Relaxed structures from a DFT study of interstitial Ru in BN (P63/mmc)

They can include metastable forms and reference structures, such as a clean host or a free molecule. Learned potentials proposed many of the starting structures, and made any amorphous part.

A periodic cell (B48N48Ru, charge +2), relaxed in r2SCAN+rVV10 with forces of up to 0.14 eV/Å left:
97
Lattice="3.7508 -6.4965 6.5286 -7.5016 0 6.5286 -5.001 -8.662 0" pbc="T T T"
Ru -5.002 -8.66 0.017
B -2.475 -7.207 1.649
N -2.504 -5.778 1.641
B -1.247 -5.059 1.624
N -1.249 -3.61 1.641
B 0.004 -2.921 1.646
N -3.762 -7.951 1.726
N -6.237 -7.948 1.722
B -3.748 -5.043 1.698
N -3.753 -3.609 1.682
B -2.507 -2.898 1.696
N 0.001 -1.436 1.722
B -3.707 -9.413 1.82
B -4.999 -7.17 1.821
N -5.002 -5.756 1.758
N -2.515 -1.456 1.761
B -1.289 -0.747 1.822
N 1.23 -5.039 4.798
B -3.763 -12.258 4.874
N -2.502 -11.551 4.921
N -5.006 -11.543 4.9
B -7.501 -10.108 4.928
B -5.005 -10.101 4.926
B -2.501 -10.101 4.935
N -8.756 -9.38 4.916
N -6.255 -9.382 4.916
N -3.751 -9.385 4.92
N -1.25 -9.382 4.942
B -8.738 -7.936 4.865
B -6.248 -7.94 4.914
B -3.749 -7.941 4.925
B -1.256 -7.939 4.927
N -7.496 -7.217 4.879
N -4.998 -7.221 4.908
N -2.5 -7.218 4.914
N 0.002 -7.215 4.911
B -7.5 -5.775 4.871
B -4.999 -5.778 4.906
B -2.506 -5.774 4.912
B -0.018 -5.769 4.867
N -6.25 -5.058 4.884
N -3.753 -5.052 4.917
N -1.257 -5.05 4.897
B -6.247 -3.624 4.862
B -3.748 -3.612 4.923
B -1.255 -3.607 4.909
N -5.006 -2.886 4.912
N -2.504 -2.886 4.927
B -4.976 -1.459 4.91
N -6.248 -12.278 8.141
B -5.006 -11.547 8.146
N -5.002 -10.107 8.148
N -6.254 -7.944 8.15
B -7.497 -7.22 8.144
B -5.004 -7.224 8.135
B -2.504 -7.221 8.149
N -7.503 -5.777 8.132
N -4.998 -5.78 8.144
N -2.501 -5.779 8.149
B -6.248 -5.066 8.135
B -3.749 -5.056 8.138
B -1.253 -5.056 8.142
B -3.774 -13.702 8.171
N -3.751 -12.276 8.162
B -7.496 -11.555 8.159
B -2.508 -11.538 8.216
N -7.5 -10.112 8.172
N -2.503 -10.105 8.185
B -8.737 -9.39 8.207
B -6.251 -9.388 8.151
B -3.754 -9.385 8.155
B -1.255 -9.384 8.201
N -8.755 -7.944 8.164
N -3.753 -7.942 8.153
N -1.254 -7.942 8.191
B -0.012 -7.224 8.212
N 0.004 -5.78 8.16
N -6.251 -3.616 8.156
N -3.748 -3.614 8.169
B -4.993 -2.902 8.201
N -9.983 -10.121 8.282
B -7.462 -14.412 11.265
N -6.235 -13.705 11.322
N -3.75 -9.402 11.321
B -3.752 -7.987 11.264
B -5.047 -5.747 11.266
N -8.754 -13.727 11.364
B -6.245 -12.262 11.386
B -8.753 -12.241 11.437
N -7.502 -11.55 11.442
N -5.001 -11.548 11.395
B -5.005 -10.113 11.385
N -6.251 -9.382 11.439
B -6.278 -7.952 11.432
N -4.99 -7.209 11.36
N -2.513 -7.211 11.363
B -7.507 -10.101 11.455

A periodic cell (B48N48Ru, net moment 2 μB), relaxed in r2SCAN+rVV10:
97
Lattice="3.7508 -6.4965 6.5286 -7.5016 0 6.5286 -5.001 -8.662 0" pbc="T T T"
N -2.502 -5.772 1.7
B -1.252 -5.051 1.663
B -3.753 -5.047 1.707
N -3.753 -3.606 1.664
N -1.249 -3.608 1.699
B -2.504 -2.889 1.704
B -2.491 -7.212 1.759
N -5.003 -5.759 1.763
B 0.003 -2.895 1.757
N -2.512 -1.451 1.756
B -3.731 -9.392 1.852
N -6.263 -7.933 1.927
N -3.739 -7.933 1.929
B -5.001 -7.198 1.857
N 0.002 -1.455 1.929
B -1.265 -0.73 1.853
B -0.007 -5.77 4.85
N 1.234 -5.042 4.777
B -6.252 -3.614 4.84
N -5.001 -2.887 4.849
B -4.995 -1.447 4.777
B -3.758 -12.267 4.858
N -5.005 -11.545 4.928
N -2.503 -11.548 4.857
B -7.504 -10.102 4.927
B -2.502 -10.105 4.917
N -8.754 -9.381 4.864
N -1.25 -9.384 4.904
B -8.75 -7.936 4.854
B -1.251 -7.94 4.909
N -7.501 -7.216 4.919
N -2.499 -7.217 4.947
N -0.002 -7.216 4.851
B -7.5 -5.774 4.898
B -5.001 -5.777 4.94
B -2.502 -5.774 4.936
N -6.249 -5.054 4.906
N -3.752 -5.052 4.936
N -1.254 -5.05 4.913
B -3.752 -3.609 4.91
B -1.254 -3.606 4.928
N -2.504 -2.884 4.931
B -5.004 -10.103 4.957
N -6.254 -9.382 4.964
N -3.751 -9.383 4.962
B -6.252 -7.938 4.955
B -3.75 -7.94 4.964
N -5 -7.219 4.966
Ru 3.75 -6.495 6.527
N -6.249 -12.273 8.123
B -7.499 -11.55 8.127
B -5.001 -11.547 8.144
N -7.499 -10.107 8.142
N -5.002 -10.105 8.118
N -2.504 -10.102 8.147
B -6.251 -9.382 8.118
B -3.752 -9.38 8.114
N -6.254 -7.939 8.107
N -3.753 -7.937 8.087
N -1.251 -7.94 8.134
B -7.503 -7.216 8.146
B -5.003 -7.216 8.09
B -2.501 -7.219 8.099
N -7.503 -5.772 8.15
N -5.002 -5.773 8.092
N -2.499 -5.775 8.089
B -6.251 -5.052 8.137
B -3.749 -5.054 8.098
B -1.249 -5.054 8.127
N -3.748 -3.611 8.126
N -3.751 -12.269 8.205
B -2.501 -11.542 8.213
B -8.746 -9.386 8.205
B -1.253 -9.383 8.155
N -8.752 -7.94 8.204
B -0.002 -7.221 8.198
N 0.001 -5.775 8.189
N -6.249 -3.609 8.198
B -4.994 -2.89 8.197
B -3.758 -13.709 8.276
N -9.987 -10.114 8.278
N -8.755 -13.701 11.124
N -5.014 -7.224 11.125
N -2.49 -7.223 11.126
B -7.487 -14.426 11.199
B -3.752 -7.958 11.197
B -5.022 -5.764 11.202
N -6.24 -13.706 11.297
B -8.755 -12.261 11.296
B -6.249 -12.268 11.349
B -5 -10.11 11.347
N -3.75 -9.398 11.291
B -6.262 -7.944 11.295
N -7.503 -11.549 11.354
N -5 -11.55 11.389
B -7.501 -10.105 11.39
N -6.251 -9.384 11.353

A periodic cell (B48N48Ru, charge -1, net moment 1 μB), relaxed in r2SCAN+rVV10 with forces of up to 0.16 eV/Å left:
97
Lattice="3.7508 -6.4965 6.5286 -7.5016 0 6.5286 -5.001 -8.662 0" pbc="T T T"
N -4.998 -5.768 1.658
N -2.491 -5.762 1.71
B -3.747 -5.051 1.676
B -1.246 -5.036 1.689
N -3.755 -3.61 1.68
B -3.756 -9.362 1.755
B -4.988 -7.212 1.778
B -2.493 -7.206 1.778
N -1.249 -3.598 1.753
B -2.51 -2.888 1.786
B 0.008 -2.875 1.778
N -6.254 -7.934 1.89
N -3.726 -7.907 1.941
N -2.533 -1.461 1.915
B -1.266 -0.747 1.895
N 0.018 -1.45 2.034
N -2.497 -11.533 4.831
B -6.256 -3.617 4.776
N -5.006 -2.884 4.84
B -5.003 -1.439 4.827
B -3.745 -12.267 4.886
B -2.499 -10.096 4.891
N -8.756 -9.379 4.933
N -1.244 -9.373 4.88
B -8.758 -7.934 4.916
B -3.748 -7.936 4.944
B -1.244 -7.93 4.913
N -7.503 -7.217 4.933
N -2.497 -7.209 4.948
N 0.006 -7.21 4.886
B -7.504 -5.776 4.873
B -5.001 -5.774 4.915
B -2.495 -5.767 4.94
B 0.013 -5.762 4.905
N -6.251 -5.059 4.86
N -3.751 -5.049 4.922
N -1.247 -5.044 4.94
N 1.251 -5.038 4.873
B -3.757 -3.604 4.913
N -4.999 -11.543 4.951
B -7.505 -10.102 4.959
B -5.002 -10.102 4.957
N -6.254 -9.379 4.981
N -3.751 -9.377 4.957
B -6.252 -7.937 4.955
N -5 -7.215 4.951
B -1.249 -3.602 4.953
N -2.505 -2.884 4.958
Ru 3.438 -6.948 6.53
N -6.246 -12.269 8.125
B -7.496 -11.541 8.113
B -4.995 -11.549 8.124
B -2.494 -11.548 8.143
N -7.495 -10.097 8.124
N -4.994 -10.104 8.097
N -2.498 -10.104 8.104
B -6.244 -9.38 8.108
B -3.745 -9.378 8.093
N -6.247 -7.936 8.101
N -3.75 -7.934 8.079
B -4.999 -7.209 8.089
B -2.5 -7.214 8.116
N -4.995 -5.765 8.082
N -2.496 -5.771 8.11
B -6.245 -5.041 8.134
B -3.745 -5.042 8.106
N -3.744 -3.598 8.1
B -4.995 -2.87 8.145
N -3.746 -12.272 8.16
N -9.99 -10.096 8.181
B -8.75 -9.375 8.17
B -1.25 -9.382 8.158
N -8.74 -7.928 8.214
N -1.255 -7.939 8.171
B -7.495 -7.207 8.155
N -7.497 -5.762 8.164
N 0.001 -5.777 8.235
B -1.245 -5.052 8.151
N -6.246 -3.599 8.168
B -3.749 -13.715 8.259
B -0.004 -7.226 8.283
N -5.014 -7.205 11.035
N -8.73 -13.671 11.078
B -8.746 -12.258 11.249
N -3.747 -9.416 11.159
B -3.764 -7.963 11.178
N -2.496 -7.215 11.194
B -7.505 -14.417 11.265
N -7.496 -11.532 11.323
B -4.997 -10.11 11.268
N -6.244 -9.377 11.304
B -6.243 -7.927 11.289
B -4.969 -5.764 11.328
N -6.249 -13.705 11.386
B -6.253 -12.264 11.359
N -5 -11.55 11.353
B -7.492 -10.093 11.356

A periodic cell (B48N48Ru, charge +1, net moment 1 μB), relaxed in r2SCAN+rVV10 with forces of up to 0.14 eV/Å left:
97
Lattice="3.7508 -6.4965 6.5286 -7.5016 0 6.5286 -5.001 -8.662 0" pbc="T T T"
Ru -5.001 -8.663 0.008
N -6.244 -7.951 1.747
B -2.484 -7.216 1.665
N -5.001 -5.761 1.739
N -2.506 -5.782 1.66
B -1.251 -5.058 1.67
B -3.751 -5.047 1.696
N -3.754 -3.61 1.689
N -1.255 -3.616 1.739
B -2.506 -2.895 1.739
N -3.758 -7.956 1.754
B -5 -7.186 1.797
B -0.001 -2.914 1.812
N -2.512 -1.453 1.776
B -3.734 -9.422 1.856
B -1.265 -0.755 1.862
N 0 -1.469 1.976
B -3.759 -12.262 4.85
N -2.503 -11.546 4.836
N 1.237 -5.042 4.789
N -5.005 -11.548 4.928
B -2.5 -10.104 4.91
N -8.756 -9.382 4.927
N -1.248 -9.383 4.914
B -8.749 -7.936 4.872
B -1.253 -7.942 4.926
N -7.499 -7.223 4.904
N -4.999 -7.224 4.947
N -2.5 -7.22 4.935
N 0.001 -7.214 4.908
B -7.501 -5.78 4.889
B -5.002 -5.781 4.937
B -2.506 -5.776 4.936
B -0.008 -5.767 4.876
N -6.251 -5.059 4.908
N -3.755 -5.054 4.938
N -1.256 -5.054 4.92
B -6.253 -3.622 4.879
B -3.753 -3.613 4.941
B -1.254 -3.61 4.936
N -5.009 -2.887 4.92
B -4.985 -1.453 4.902
B -7.503 -10.111 4.955
B -5.004 -10.106 4.955
N -6.255 -9.386 4.962
N -3.751 -9.387 4.951
B -6.25 -7.944 4.95
B -3.75 -7.945 4.956
N -2.505 -2.89 4.954
N -6.246 -12.271 8.121
B -7.498 -11.551 8.138
B -4.999 -11.547 8.133
N -4.997 -10.106 8.137
B -6.247 -9.385 8.14
B -3.75 -9.379 8.139
N -6.253 -7.942 8.141
N -3.754 -7.936 8.128
B -7.5 -7.219 8.149
B -5.004 -7.215 8.119
B -2.503 -7.217 8.125
N -5.002 -5.774 8.124
N -2.499 -5.775 8.112
N 0.003 -5.778 8.147
B -3.749 -5.053 8.12
B -1.252 -5.05 8.119
N -3.748 -3.611 8.146
B -3.767 -13.708 8.172
N -3.744 -12.274 8.154
B -2.499 -11.538 8.195
N -7.497 -10.108 8.155
N -2.502 -10.101 8.167
B -8.744 -9.392 8.198
B -1.252 -9.381 8.186
N -8.754 -7.946 8.167
N -1.253 -7.938 8.171
B -0.004 -7.223 8.202
N -7.505 -5.777 8.161
B -6.252 -5.057 8.165
N -6.252 -3.615 8.238
B -4.996 -2.899 8.224
N -9.988 -10.119 8.284
N -8.753 -13.69 11.098
B -7.489 -14.406 11.211
B -5.018 -5.74 11.217
N -6.242 -13.707 11.297
B -6.247 -12.266 11.335
B -8.753 -12.245 11.262
N -7.498 -11.544 11.335
N -3.751 -9.4 11.335
B -3.752 -7.975 11.276
N -4.995 -7.206 11.32
N -2.508 -7.209 11.327
N -4.999 -11.551 11.385
B -7.502 -10.103 11.405
B -5.002 -10.114 11.378
N -6.247 -9.378 11.414
B -6.269 -7.944 11.41

A periodic cell (B100N100Ru, charge +2), relaxed in r2SCAN+rVV10 with forces of up to 0.11 eV/Å left:
201
Lattice="12.5026 0 0 6.2513 10.8276 0 0 0 13.0573" pbc="T T T"
Ru 12.502 0.007 0.003
N 3.752 0.72 1.637
N 6.253 0.722 1.628
N 8.754 0.72 1.639
B 5.009 1.446 1.627
B 7.497 1.446 1.628
B 2.53 1.458 1.647
B 9.977 1.458 1.648
N 2.502 2.886 1.637
N 5.003 2.886 1.612
N 7.503 2.886 1.612
N 10.004 2.886 1.637
B 3.76 3.611 1.627
B 6.253 3.608 1.613
B 8.747 3.611 1.627
N 3.754 5.051 1.627
N 6.253 5.051 1.611
N 8.752 5.051 1.627
B 5.004 5.765 1.627
B 7.503 5.766 1.626
B 10.002 5.772 1.645
B 15.007 5.772 1.646
N 5.003 7.217 1.638
N 7.504 7.217 1.636
B 6.253 7.907 1.647
B 12.504 10.106 1.646
N 1.241 0.714 1.702
N 11.266 0.714 1.702
B 11.249 3.621 1.69
B 13.76 3.621 1.69
N 11.253 5.054 1.654
N 13.757 5.054 1.655
B 12.504 5.776 1.663
N 10.005 7.214 1.654
N 12.504 7.217 1.655
N 15.004 7.214 1.655
B 8.763 7.927 1.688
B 11.256 7.937 1.662
B 13.752 7.937 1.663
B 16.246 7.927 1.691
N 6.253 9.396 1.699
N 11.257 9.382 1.654
N 13.752 9.382 1.656
B 10.018 10.102 1.689
B 14.991 10.102 1.691
B 12.504 1.49 1.807
N 12.505 2.905 1.756
N 8.77 9.373 1.754
N 16.239 9.373 1.756
B 7.545 10.08 1.804
B 17.464 10.08 1.806
B 1.252 0.723 4.92
B 3.753 0.721 4.912
B 6.252 0.721 4.907
B 8.751 0.721 4.912
B 11.251 0.723 4.92
N 2.5 1.443 4.904
N 5.001 1.443 4.901
N 7.502 1.443 4.901
N 10.003 1.443 4.904
N 12.503 1.443 4.906
B 2.502 2.889 4.912
B 5.002 2.887 4.902
B 7.502 2.887 4.902
B 10.002 2.889 4.912
B 12.503 2.891 4.918
N 3.751 3.609 4.901
N 6.252 3.609 4.895
N 8.753 3.609 4.901
N 11.253 3.609 4.911
N 13.753 3.609 4.912
B 3.751 5.053 4.907
B 6.252 5.052 4.902
B 8.753 5.053 4.907
B 11.253 5.054 4.914
B 13.753 5.054 4.914
N 5.001 5.775 4.9
N 7.502 5.775 4.9
N 10.003 5.774 4.907
N 12.503 5.774 4.91
N 15.003 5.774 4.907
B 5 7.217 4.911
B 7.503 7.217 4.911
B 10.004 7.218 4.914
B 12.503 7.218 4.913
B 15.002 7.218 4.914
N 6.252 7.941 4.903
N 8.752 7.94 4.911
N 11.253 7.94 4.91
N 13.753 7.94 4.91
N 16.253 7.94 4.911
B 6.252 9.382 4.919
B 8.755 9.382 4.917
B 11.254 9.383 4.914
B 13.752 9.383 4.914
B 16.251 9.382 4.918
N 7.502 10.105 4.905
N 10.003 10.105 4.911
N 12.503 10.105 4.907
N 15.003 10.105 4.912
N 17.504 10.105 4.906
N 3.751 0.723 8.15
N 8.752 0.723 8.15
B 2.504 1.446 8.144
B 5.002 1.445 8.147
B 7.5 1.445 8.147
B 9.999 1.446 8.144
B 12.503 1.446 8.142
N 2.501 2.888 8.15
B 3.752 3.61 8.147
B 6.251 3.61 8.147
B 8.75 3.61 8.147
B 13.754 3.611 8.15
B 5.001 5.774 8.147
B 7.501 5.774 8.147
N 5.001 7.219 8.149
N 7.502 7.219 8.15
B 6.251 7.937 8.144
B 8.752 7.939 8.149
B 16.253 7.939 8.149
B 7.503 10.105 8.142
B 10.004 10.107 8.149
B 15.001 10.107 8.149
B 17.502 10.105 8.142
N 1.25 0.722 8.156
N 6.251 0.723 8.153
N 11.252 0.722 8.156
N 5.001 2.888 8.15
N 7.501 2.888 8.151
N 10.002 2.888 8.15
N 12.503 2.887 8.158
B 11.251 3.611 8.15
N 3.751 5.053 8.153
N 6.251 5.053 8.15
N 8.752 5.053 8.154
N 11.252 5.053 8.161
N 13.753 5.053 8.16
B 10.001 5.775 8.154
B 12.502 5.776 8.159
B 15.004 5.775 8.154
N 10.002 7.219 8.16
N 12.503 7.219 8.166
N 15.004 7.219 8.16
B 11.252 7.941 8.159
B 13.753 7.941 8.158
N 6.251 9.384 8.156
N 8.751 9.385 8.158
N 11.252 9.385 8.16
N 13.753 9.385 8.16
N 16.254 9.385 8.157
B 12.502 10.107 8.154
B 1.291 0.748 11.258
B 11.21 0.748 11.258
N 2.516 1.456 11.306
N 9.985 1.456 11.308
N 6.251 7.923 11.307
B 6.251 9.339 11.258
B 3.765 0.726 11.37
B 6.251 0.722 11.415
B 8.737 0.726 11.372
N 5.004 1.446 11.405
N 7.498 1.446 11.407
N 12.502 1.433 11.363
B 2.509 2.901 11.371
B 5.003 2.891 11.398
B 7.499 2.891 11.398
B 9.993 2.901 11.373
B 12.502 2.921 11.415
N 3.752 3.614 11.405
N 6.251 3.612 11.406
N 8.75 3.614 11.407
N 11.252 3.611 11.425
N 13.752 3.611 11.424
B 3.748 5.056 11.415
B 6.251 5.053 11.398
B 8.753 5.056 11.416
B 11.253 5.063 11.435
B 13.751 5.063 11.434
N 4.999 5.774 11.406
N 7.503 5.775 11.406
N 10.003 5.778 11.434
N 12.502 5.778 11.449
N 15.001 5.778 11.433
B 4.995 7.207 11.372
B 7.506 7.207 11.372
B 10.009 7.218 11.434
B 12.502 7.221 11.447
B 14.996 7.218 11.434
N 8.751 7.943 11.424
N 11.252 7.942 11.449
N 13.752 7.942 11.449
N 16.253 7.943 11.424
B 8.778 9.371 11.414
B 11.258 9.382 11.433
B 13.746 9.382 11.434
B 16.226 9.371 11.415
N 7.49 10.115 11.362
N 10.001 10.108 11.422
N 12.502 10.107 11.433
N 15.003 10.108 11.424
N 17.514 10.115 11.363

A periodic cell (B100N100Ru, net moment 2 μB), relaxed in r2SCAN+rVV10:
201
Lattice="12.5026 0 0 6.2513 10.8276 0 0 0 13.0573" pbc="T T T"
Ru 0.001 0 0.001
N 6.253 0.723 1.634
B 5.003 1.443 1.65
B 7.502 1.444 1.65
N 5.001 2.887 1.636
N 7.502 2.888 1.635
B 6.251 3.608 1.629
B 8.752 3.609 1.65
N 3.753 5.053 1.635
N 6.254 5.052 1.636
N 8.752 5.052 1.633
B 7.503 5.774 1.649
B 10.003 5.774 1.64
B 12.503 5.776 1.644
B 15.005 5.774 1.642
N 12.505 7.218 1.632
B 11.255 7.939 1.643
B 13.754 7.939 1.643
B 12.505 10.107 1.641
N 3.754 0.72 1.7
N 8.752 0.721 1.7
N 2.501 2.89 1.701
N 10.003 2.89 1.7
B 3.752 3.61 1.65
B 11.254 3.614 1.707
B 13.753 3.615 1.707
N 11.253 5.055 1.651
N 13.754 5.057 1.652
B 5.003 5.774 1.65
N 5 7.217 1.701
N 7.506 7.218 1.7
N 10.006 7.216 1.651
N 15.002 7.216 1.651
B 8.759 7.938 1.707
B 16.25 7.938 1.707
N 11.258 9.382 1.651
N 13.752 9.383 1.651
B 10.009 10.101 1.707
B 15 10.102 1.707
B 2.512 1.45 1.768
B 9.993 1.45 1.765
N 12.504 2.902 1.779
B 6.253 7.928 1.767
N 8.766 9.377 1.778
N 16.242 9.376 1.778
N 1.264 0.729 1.927
N 11.241 0.728 1.927
B 12.504 1.461 1.858
N 6.253 9.37 1.926
B 7.518 10.097 1.858
B 17.49 10.097 1.858
B 3.752 0.722 4.93
B 6.252 0.722 4.913
B 8.752 0.722 4.929
N 2.502 1.444 4.942
N 5.002 1.444 4.916
N 7.501 1.444 4.916
N 10.002 1.444 4.942
B 2.501 2.888 4.93
B 5.001 2.888 4.913
B 7.502 2.887 4.912
B 10.002 2.888 4.929
B 12.503 2.887 4.94
N 3.751 3.609 4.916
N 6.252 3.609 4.908
N 8.752 3.609 4.916
N 11.252 3.609 4.929
N 13.753 3.609 4.929
B 3.751 5.053 4.913
B 6.252 5.053 4.912
B 8.752 5.053 4.913
B 11.253 5.053 4.915
B 13.753 5.053 4.915
N 5.001 5.774 4.916
N 7.502 5.774 4.916
N 10.002 5.775 4.911
N 12.503 5.775 4.909
N 15.003 5.775 4.911
B 5.001 7.218 4.929
B 7.502 7.218 4.929
B 10.002 7.218 4.915
B 12.503 7.218 4.906
B 15.004 7.218 4.915
N 6.252 7.939 4.942
N 8.752 7.94 4.929
N 11.252 7.94 4.909
N 13.753 7.94 4.909
N 16.254 7.94 4.929
B 8.752 9.384 4.94
B 11.253 9.384 4.915
B 13.753 9.384 4.915
B 16.254 9.384 4.94
N 10.002 10.106 4.929
N 12.503 10.105 4.911
N 15.003 10.106 4.929
B 1.251 0.722 4.956
B 11.252 0.722 4.956
N 12.503 1.444 4.958
B 6.252 9.384 4.956
N 7.502 10.105 4.959
N 17.504 10.105 4.958
N 1.25 0.722 8.1
N 3.751 0.722 8.129
N 6.251 0.722 8.147
N 8.752 0.722 8.129
N 11.252 0.722 8.099
B 2.5 1.444 8.118
B 5.001 1.444 8.143
B 7.501 1.444 8.143
B 10.002 1.444 8.118
B 12.502 1.444 8.101
N 2.5 2.888 8.129
N 5.001 2.887 8.149
N 7.502 2.888 8.149
N 10.002 2.888 8.129
N 12.502 2.888 8.116
B 3.75 3.609 8.143
B 8.752 3.609 8.143
B 11.252 3.61 8.129
B 13.753 3.61 8.129
N 3.751 5.053 8.147
N 6.251 5.053 8.149
N 8.752 5.053 8.147
N 11.252 5.053 8.142
N 13.753 5.053 8.142
B 5.001 5.775 8.143
B 7.501 5.775 8.143
B 10.002 5.775 8.145
B 12.502 5.775 8.145
B 15.003 5.775 8.145
N 5.001 7.218 8.129
N 7.502 7.218 8.129
N 10.002 7.218 8.142
N 12.502 7.218 8.15
N 15.003 7.218 8.142
B 6.251 7.941 8.118
B 8.752 7.94 8.129
B 11.252 7.94 8.145
B 13.752 7.94 8.145
B 16.253 7.94 8.128
N 6.251 9.384 8.099
N 8.752 9.384 8.116
N 11.253 9.384 8.142
N 13.752 9.384 8.142
N 16.252 9.383 8.115
B 7.502 10.106 8.102
B 10.002 10.105 8.129
B 12.502 10.106 8.145
B 15.002 10.106 8.128
B 17.503 10.106 8.101
B 6.251 3.609 8.151
N 12.502 1.458 11.132
N 7.513 10.099 11.131
N 17.49 10.099 11.132
B 1.264 0.731 11.2
B 11.236 0.731 11.2
B 6.25 9.367 11.2
N 2.512 1.452 11.28
N 9.988 1.451 11.28
B 12.501 2.9 11.291
N 6.25 7.926 11.279
B 8.761 9.378 11.293
B 16.242 9.378 11.29
B 3.754 0.726 11.351
B 6.25 0.721 11.417
B 8.745 0.727 11.351
N 5.002 1.445 11.406
N 7.496 1.445 11.407
B 2.505 2.89 11.351
B 5.001 2.888 11.414
B 7.499 2.889 11.415
B 9.995 2.889 11.351
N 3.752 3.612 11.406
N 6.25 3.609 11.425
N 8.748 3.612 11.407
N 11.248 3.61 11.358
N 13.754 3.61 11.357
B 3.749 5.054 11.416
B 6.251 5.052 11.414
B 8.751 5.054 11.417
B 11.251 5.053 11.408
B 13.751 5.054 11.407
N 5 5.771 11.405
N 7.502 5.773 11.406
N 10.002 5.776 11.424
N 12.501 5.776 11.422
N 15.001 5.774 11.423
B 5.001 7.213 11.351
B 7.5 7.214 11.351
B 10.002 7.219 11.408
B 12.503 7.219 11.429
B 15.002 7.218 11.407
N 8.751 7.938 11.358
N 11.252 7.94 11.423
N 13.752 7.941 11.422
N 16.253 7.938 11.357
B 11.252 9.384 11.408
B 13.752 9.385 11.408
N 10.003 10.107 11.358
N 12.501 10.105 11.424
N 15.001 10.108 11.358
